Monoclinic Zr2SOTe2 from first principles

Zr2SOTe2 was modelled from UOTe (P4/nmm) by making a 2 + 2 superlattice of O and S (100) planes, then replacing U by Zr.

We optimised the atoms and lattice with plane-wave PBEsol in VASP, keeping the symmetry. For comparison we relaxed it with the machine-learned potential MACE-MPA-0.

Computing times, on virtual CPUs of a shared Intel Xeon server
Method | k-points | One run
PBEsol (VASP) | 9×4×4 | 1.8 min on 4 CPUs
r2SCAN (VASP) | 9×4×4 | 3.6 min on 4 CPUs
HSE06 (VASP) | 5×3×2 | 8.8 min on 16 CPUs
MACE-MPA-0 | n/a | under 1 s on 1 CPU
One run is the wall time to compute the 12-atom cell from scratch, at fixed geometry with those k-points, plus any analysis of its bands, orbitals and charges, which differs between methods.

The formation energy's elemental references include the S8 molecule. The density of states is a broadened average over interpolated bands, and can be 20% or more from the value at the Fermi level itself.

{"space_group": "P21/m (No. 11)", "abc_angstrom": [7.513, 3.781, 8.441], "angles": [90, 95.4, 90], "sites": [["S", "2e", 0.0044, 0.75, 0.6484], ["O", "2e", 0.0498, 0.75, 0.0805], ["Te", "2e", 0.3653, 0.75, 0.3668], ["Te", "2e", 0.616, 0.25, 0.1401], ["Zr", "2e", 0.2343, 0.25, 0.6053], ["Zr", "2e", 0.1683, 0.25, 0.0908]]}

Property | PBEsol | MACE-MPA-0
Formation energy (eV/atom) | −1.665 | n/a
Volume per atom (Å³) | 19.89 | 20.64
Bulk modulus (GPa) | n/a | 72
Density of states within 0.4 eV of E_F (states/eV per atom) | 0.11 | n/a

It has no band gap in PBEsol, and the states at the Fermi level are mainly Zr d and Te p.

At 0 K, MACE-MPA-0 finds no imaginary vibration in a supercell of 24 atoms.